V3WSi2C6 (P3m1)

This crystal was built from Nb3WSi2C6 (P3m1; itself made from SiC by substitution) by replacing Nb by V.

Method
Structure relaxed by r2SCAN in the program VASP. Also run on that structure: the hybrid HSE06 (VASP). Relaxed separately: PBEsol (GPAW) and the machine-learned potential MACE-MPA-0.

Computing times, on virtual CPUs of a shared Intel Xeon server
Method | k-points | One run
r2SCAN (VASP) | 12×12×2 | not given
PBEsol (GPAW) | 12×12×2 | 1.9 min on 4 CPUs
r2SCAN+rVV10 (VASP) | 12×12×2 | not given
HSE06 (VASP) | 12×12×2 | not given
MACE-MPA-0 | n/a | under 1 s on 1 CPU
One run is the wall time to compute the 12-atom cell from scratch, at fixed geometry with those k-points, plus any analysis of its bands, orbitals and charges, which differs between methods. HSE06 (VASP) takes its exact exchange from every second k-point along each axis.

The formation energy's elemental references include diamond-cubic C. HSE06 tends to make a metal's bands too wide and its moments too large, so a GGA is often nearer to measurement. The density of states is a broadened average over interpolated bands, and can be 20% or more from the value at the Fermi level itself.

Properties
Formation energy (eV/atom): r2SCAN gives 0.053, PBEsol gives 0.206, MACE-MPA-0 gives 0.062
Volume per atom (Å³): r2SCAN gives 11.32, PBEsol gives 11.21, MACE-MPA-0 gives 11.40
Bulk modulus (GPa): MACE-MPA-0 gives 179
Density of states within 0.4 eV of E_F (states/eV per atom): r2SCAN gives 0.47, HSE06 gives 0.30, PBEsol gives 0.53

It has no band gap in r2SCAN, and the states at the Fermi level are mainly V d. It has none in HSE06 either.

Stability
At 0 K, MACE-MPA-0 finds no imaginary vibration in a supercell of 48 atoms. In r2SCAN it is unstable against its elements.

Structure
The crystal is trigonal (P3m1). Its primitive cell in POSCAR format:
V3WSi2C6
1.0
1.562 0 2.7055
1.562 0 -2.7055
0 16.0705 0
C Si V W
6 2 3 1
Direct
0.3333 0.6667 0.8747
0.3333 0.6667 0.3753
0.6667 0.3333 0.72
0 0 0.2091
0 0 0.5301
0.6667 0.3333 0.0424
0.6667 0.3333 0.8424
0.3333 0.6667 0.4939
0 0 0.328
0.6667 0.3333 0.1648
0.3333 0.6667 0.003
0 0 0.6627